Magnetic moments of Zr4Co2In5 (P2/m)

The starting structure is Materials Project mp-607475.

Method
VASP relaxed the atoms and the lattice in PBE, with PBE PAW potentials (Co, Zr_sv, In_d), a 520 eV cutoff, Gaussian smearing of 0.1 eV and 4×8×3 k-points along the computed cell's own vectors. The spins are collinear and spin–orbit coupling is left out, so no moment has an orbital part. An atom's moment is the part within a sphere round it, so the atoms' moments needn't add up to the cell's.

Computing times, on virtual CPUs of a shared Intel Xeon server
Method | k-points | Work | Runs | Total CPU time
PBE (VASP) | 4×8×3 | 1 cell of 11 atoms, relaxed | 7 | 8.7 h
A total includes any relaxation, mostly from another method's geometry, and further runs for band edges, spin states, other properties or references, whose cells and meshes can differ.

The PBE formation energy is against the pure elements, each relaxed by the same method, and has no fitted corrections. In a test on known compounds, such values lay typically 0.05 eV per atom from measured enthalpies, and over 0.18 in one case of ten. It doesn't show whether the crystal is stable against other compounds.

Structure
The crystal is monoclinic, P2/m (No. 10), with a = 7.559 Å, b = 3.303 Å, c = 9.094 Å, β = 94.9°. These and the sites are of the conventional cell, and the computed one has 11 atoms.

Element | Site | Position | Spin moment in PBE (μB)
Co | 2m | 0.0773, 0, 0.6333 | 0.00
Zr | 2n | 0.1995, 1/2, 0.4385 | 0.00
Zr | 2n | 0.8156, 1/2, 0.1604 | 0.00
In | 2m | 0.5397, 0, 0.3333 | 0.00
In | 2m | 0.1561, 0, 0.1409 | 0.00
In | 1d | 1/2, 0, 0 | 0.00

Results
Net spin moment of the 11-atom cell: PBE gives 0.00 μB
Formation energy: PBE gives −0.362 eV/atom
Volume: PBE gives 20.57 Å³ per atom

In PBE the state given has no atom with a moment of 0.1 μB or more, and no gap or one of under 0.1 eV. Its spins started with sizes of 2.5 μB on Co. The crystal was first relaxed from a start with parallel spins, and two other patterns of signs were then tried at that geometry. Both ended with much the same moments as the first. An order that wasn't tried may lie lower. The relaxation kept the symmetry of the atoms and their starting spins. Any distortions of under 0.02 Å were then averaged out.